Relaxed structures: K2HfTeO6

In K2HfTeO6, every Hf atom was replaced by Ti or Zr. Each began in the structure of K2HfTeO6, and the atoms and the lattice relaxed within its symmetry.

K2HfTeO6 (Fm-3m), relaxed in LDA+U (our DFT code):
{"group": "Fm-3m", "cell": {"a": 7.93}, "sites": [["Hf", "4a", 0, 0, 0], ["K", "8c", 0.25, 0.25, 0.25], ["O", "24e", 0, 0, 0.2583], ["Te", "4b", 0, 0, 0.5]]}

K2TiTeO6 (Fm-3m), relaxed in LDA+U (our DFT code):
{"group": "Fm-3m", "cell": {"a": 7.739}, "sites": [["K", "8c", 0.25, 0.25, 0.25], ["O", "24e", 0, 0, 0.2522], ["Te", "4b", 0, 0, 0.5], ["Ti", "4a", 0, 0, 0]]}

K2TiTeO6 (Fm-3m), relaxed in r2SCAN+D3(BJ) (our DFT code):
{"group": "Fm-3m", "cell": {"a": 7.787}, "sites": [["K", "8c", 0.25, 0.25, 0.25], ["O", "24e", 0, 0, 0.2528], ["Te", "4b", 0, 0, 0.5], ["Ti", "4a", 0, 0, 0]]}

K2ZrTeO6 (Fm-3m), relaxed in PBEsol (VASP) (doubtful: two programs disagree under PBEsol):
{"group": "Fm-3m", "cell": {"a": 8.042}, "sites": [["K", "8c", 0.25, 0.25, 0.25], ["O", "24e", 0, 0, 0.2591], ["Te", "4b", 0, 0, 0.5], ["Zr", "4a", 0, 0, 0]]}

K2ZrTeO6 (Fm-3m), relaxed in LDA+U (our DFT code):
{"group": "Fm-3m", "cell": {"a": 7.96}, "sites": [["K", "8c", 0.25, 0.25, 0.25], ["O", "24e", 0, 0, 0.2591], ["Te", "4b", 0, 0, 0.5], ["Zr", "4a", 0, 0, 0]]}

K2ZrTeO6 (Fm-3m), relaxed in r2SCAN+D3(BJ) (our DFT code):
{"group": "Fm-3m", "cell": {"a": 8.017}, "sites": [["K", "8c", 0.25, 0.25, 0.25], ["O", "24e", 0, 0, 0.2602], ["Te", "4b", 0, 0, 0.5], ["Zr", "4a", 0, 0, 0]]}

K2TiTeO6 (Fm-3m), held on the lattice of K2HfTeO6, relaxed in r2SCAN (our DFT code):
{"group": "Fm-3m", "cell": {"a": 8.008}, "sites": [["K", "8c", 0.25, 0.25, 0.25], ["O", "24e", 0, 0, 0.2539], ["Te", "4b", 0, 0, 0.5], ["Ti", "4a", 0, 0, 0]]}

K2TiTeO6 (Fm-3m), held on the lattice of K2HfTeO6, relaxed in PBEsol (VASP):
{"group": "Fm-3m", "cell": {"a": 7.999}, "sites": [["K", "8c", 0.25, 0.25, 0.25], ["O", "24e", 0, 0, 0.2528], ["Te", "4b", 0, 0, 0.5], ["Ti", "4a", 0, 0, 0]]}

K2TiTeO6 (Fm-3m), held on the lattice of K2HfTeO6, relaxed in LDA+U (our DFT code):
{"group": "Fm-3m", "cell": {"a": 7.93}, "sites": [["K", "8c", 0.25, 0.25, 0.25], ["O", "24e", 0, 0, 0.253], ["Te", "4b", 0, 0, 0.5], ["Ti", "4a", 0, 0, 0]]}

K2TiTeO6 (Fm-3m), held on the lattice of K2HfTeO6, relaxed in r2SCAN+D3(BJ) (our DFT code):
{"group": "Fm-3m", "cell": {"a": 7.985}, "sites": [["K", "8c", 0.25, 0.25, 0.25], ["O", "24e", 0, 0, 0.2538], ["Te", "4b", 0, 0, 0.5], ["Ti", "4a", 0, 0, 0]]}
